Relaxed structures: Pt3Cu4

One point defect at a time was put into Pt3Cu4: Cu vacancy (site 1 of 2); B interstitial. The perfect cell has 28 atoms. Its lattice was held, and the atoms relaxed.

Pt3Cu4 (R3), relaxed in r2SCAN:
{"group": "R3", "cell": {"a": 7.018, "c": 6.564}, "sites": [["Cu", "3a", 0, 0, 0.6638], ["Cu", "9b", 0.0462, 0.2339, 0.3349], ["Pt", "9b", 0.1421, 0.7205, 0.6666]]}

Pt3Cu4 (R3), relaxed in r2SCAN+SOC:
{"group": "R3", "cell": {"a": 7.019, "c": 6.553}, "sites": [["Cu", "3a", 0, 0, 0.6637], ["Cu", "9b", 0.0463, 0.2342, 0.335], ["Pt", "9b", 0.142, 0.7199, 0.6665]]}

A neutral Cu vacancy (site 1 of 2) in Pt3Cu4 (R3), 28-atom cell, relaxed in r2SCAN:
{"group": "R3", "cell": {"a": 7.018, "c": 26.254}, "sites": [["Cu", "3a", 0, 0, 0.1663], ["Cu", "3a", 0, 0, 0.4164], ["Cu", "3a", 0, 0, 0.6659], ["Cu", "9b", 0.0461, 0.2347, 0.8336], ["Cu", "9b", 0.0464, 0.2346, 0.3336], ["Cu", "9b", 0.047, 0.2346, 0.0837], ["Cu", "9b", 0.0487, 0.2373, 0.5838], ["Pt", "9b", 0.1395, 0.7176, 0.1674], ["Pt", "9b", 0.1408, 0.7194, 0.4164], ["Pt", "9b", 0.1423, 0.7231, 0.917], ["Pt", "9b", 0.1443, 0.7204, 0.6658]]}

A neutral Cu vacancy (site 1 of 2) in Pt3Cu4 (R3), 28-atom cell, relaxed in PBEsol:
{"group": "R3", "cell": {"a": 6.985, "c": 26.081}, "sites": [["Cu", "3a", 0, 0, 0.1661], ["Cu", "3a", 0, 0, 0.4161], ["Cu", "3a", 0, 0, 0.6658], ["Cu", "9b", 0.0459, 0.2343, 0.8338], ["Cu", "9b", 0.0465, 0.2348, 0.3336], ["Cu", "9b", 0.0469, 0.2348, 0.0837], ["Cu", "9b", 0.0486, 0.2373, 0.5838], ["Pt", "9b", 0.1402, 0.7179, 0.1673], ["Pt", "9b", 0.1411, 0.719, 0.4164], ["Pt", "9b", 0.1425, 0.7229, 0.917], ["Pt", "9b", 0.1445, 0.72, 0.6658]]}

A neutral Cu vacancy (site 1 of 2) in Pt3Cu4 (R3), 28-atom cell, relaxed in r2SCAN+SOC:
{"group": "R3", "cell": {"a": 7.019, "c": 26.212}, "sites": [["Cu", "3a", 0, 0, 0.1662], ["Cu", "3a", 0, 0, 0.4163], ["Cu", "3a", 0, 0, 0.6659], ["Cu", "9b", 0.0462, 0.235, 0.8337], ["Cu", "9b", 0.0465, 0.235, 0.3336], ["Cu", "9b", 0.0471, 0.2349, 0.0837], ["Cu", "9b", 0.0487, 0.2376, 0.5838], ["Pt", "9b", 0.1394, 0.717, 0.1673], ["Pt", "9b", 0.1406, 0.7186, 0.4164], ["Pt", "9b", 0.142, 0.7221, 0.917], ["Pt", "9b", 0.1441, 0.7196, 0.6658]]}

A neutral B interstitial in Pt3Cu4 (R3), 28-atom cell, relaxed in r2SCAN:
{"group": "R3", "cell": {"a": 7.018, "c": 26.254}, "sites": [["B", "3a", 0, 0, 0.7899], ["Cu", "3a", 0, 0, 0.1661], ["Cu", "3a", 0, 0, 0.4168], ["Cu", "3a", 0, 0, 0.6645], ["Cu", "3a", 0, 0, 0.9161], ["Cu", "9b", 0.042, 0.2313, 0.333], ["Cu", "9b", 0.0428, 0.2299, 0.0835], ["Cu", "9b", 0.0456, 0.2326, 0.5842], ["Cu", "9b", 0.0481, 0.2437, 0.8372], ["Pt", "9b", 0.1312, 0.7248, 0.4139], ["Pt", "9b", 0.1407, 0.7171, 0.9172], ["Pt", "9b", 0.1448, 0.7228, 0.6656], ["Pt", "9b", 0.1457, 0.724, 0.1672]]}

A neutral B interstitial in Pt3Cu4 (R3), 28-atom cell, relaxed in PBEsol:
{"group": "R3", "cell": {"a": 6.985, "c": 26.081}, "sites": [["B", "3a", 0, 0, 0.7908], ["Cu", "3a", 0, 0, 0.166], ["Cu", "3a", 0, 0, 0.4165], ["Cu", "3a", 0, 0, 0.6645], ["Cu", "3a", 0, 0, 0.9156], ["Cu", "9b", 0.042, 0.2315, 0.3331], ["Cu", "9b", 0.043, 0.2305, 0.0836], ["Cu", "9b", 0.0454, 0.2327, 0.5842], ["Cu", "9b", 0.0485, 0.2459, 0.8371], ["Pt", "9b", 0.1319, 0.7245, 0.4139], ["Pt", "9b", 0.1409, 0.7166, 0.9173], ["Pt", "9b", 0.1446, 0.7218, 0.1672], ["Pt", "9b", 0.1453, 0.7227, 0.6655]]}

A neutral B interstitial in Pt3Cu4 (R3), 28-atom cell, relaxed in r2SCAN+SOC:
{"group": "R3", "cell": {"a": 7.019, "c": 26.212}, "sites": [["B", "3a", 0, 0, 0.7902], ["Cu", "3a", 0, 0, 0.1661], ["Cu", "3a", 0, 0, 0.4167], ["Cu", "3a", 0, 0, 0.6645], ["Cu", "3a", 0, 0, 0.916], ["Cu", "9b", 0.0421, 0.2316, 0.333], ["Cu", "9b", 0.043, 0.2303, 0.0835], ["Cu", "9b", 0.0456, 0.2328, 0.5842], ["Cu", "9b", 0.0483, 0.2446, 0.8372], ["Pt", "9b", 0.1311, 0.7242, 0.4139], ["Pt", "9b", 0.1407, 0.7166, 0.9172], ["Pt", "9b", 0.1448, 0.7224, 0.6655], ["Pt", "9b", 0.1453, 0.723, 0.1672]]}
